Relaxed structures: Ta2Co6B

In Ta2Co6B, one B atom in 4 was replaced by C or N. All runs used one cell of 36 atoms, in which the atoms and the lattice relaxed.

Ta2Co6B (Fm-3m), spin-polarized, relaxed in r2SCAN:
{"group": "Fm-3m", "cell": {"a": 7.35}, "sites": [["B", "4a", 0, 0, 0], ["Co", "24e", 0, 0, 0.2597], ["Ta", "8c", 0.25, 0.25, 0.25]]}

Ta2Co6B (Fm-3m), spin-polarized, relaxed in r2SCAN+rVV10:
{"group": "Fm-3m", "cell": {"a": 7.331}, "sites": [["B", "4a", 0, 0, 0], ["Co", "24e", 0, 0, 0.2599], ["Ta", "8c", 0.25, 0.25, 0.25]]}

C substituting for B in Ta2Co6B (Fm-3m), 1 in 4, spin-polarized, relaxed in r2SCAN:
{"group": "Pm-3m", "cell": {"a": 7.346}, "sites": [["B", "3c", 0, 0.5, 0.5], ["C", "1a", 0, 0, 0], ["Co", "6e", 0, 0, 0.2532], ["Co", "6f", 0.2594, 0.5, 0.5], ["Co", "12h", 0, 0.2394, 0.5], ["Ta", "8g", 0.2516, 0.2516, 0.2516]]}

C substituting for B in Ta2Co6B (Fm-3m), 1 in 4, spin-polarized, relaxed in PBEsol:
{"group": "Pm-3m", "cell": {"a": 7.324}, "sites": [["B", "3c", 0, 0.5, 0.5], ["C", "1a", 0, 0, 0], ["Co", "6e", 0, 0, 0.2537], ["Co", "6f", 0.26, 0.5, 0.5], ["Co", "12h", 0, 0.239, 0.5], ["Ta", "8g", 0.2515, 0.2515, 0.2515]]}

C substituting for B in Ta2Co6B (Fm-3m), 1 in 4, spin-polarized, relaxed in r2SCAN+rVV10:
{"group": "Pm-3m", "cell": {"a": 7.325}, "sites": [["B", "3c", 0, 0.5, 0.5], ["C", "1a", 0, 0, 0], ["Co", "6e", 0, 0, 0.2535], ["Co", "6f", 0.2596, 0.5, 0.5], ["Co", "12h", 0, 0.2393, 0.5], ["Ta", "8g", 0.2516, 0.2516, 0.2516]]}

N substituting for B in Ta2Co6B (Fm-3m), 1 in 4, spin-polarized, relaxed in r2SCAN:
{"group": "Pm-3m", "cell": {"a": 7.353}, "sites": [["B", "3c", 0, 0.5, 0.5], ["Co", "6e", 0, 0, 0.2506], ["Co", "6f", 0.2587, 0.5, 0.5], ["Co", "12h", 0, 0.239, 0.5], ["N", "1a", 0, 0, 0], ["Ta", "8g", 0.2526, 0.2526, 0.2526]]}

N substituting for B in Ta2Co6B (Fm-3m), 1 in 4, spin-polarized, relaxed in PBEsol:
{"group": "Pm-3m", "cell": {"a": 7.325}, "sites": [["B", "3c", 0, 0.5, 0.5], ["Co", "6e", 0, 0, 0.2511], ["Co", "6f", 0.2598, 0.5, 0.5], ["Co", "12h", 0, 0.2385, 0.5], ["N", "1a", 0, 0, 0], ["Ta", "8g", 0.2527, 0.2527, 0.2527]]}

N substituting for B in Ta2Co6B (Fm-3m), 1 in 4, spin-polarized, relaxed in r2SCAN+rVV10:
{"group": "Pm-3m", "cell": {"a": 7.332}, "sites": [["B", "3c", 0, 0.5, 0.5], ["Co", "6e", 0, 0, 0.2508], ["Co", "6f", 0.259, 0.5, 0.5], ["Co", "12h", 0, 0.2388, 0.5], ["N", "1a", 0, 0, 0], ["Ta", "8g", 0.2526, 0.2526, 0.2526]]}
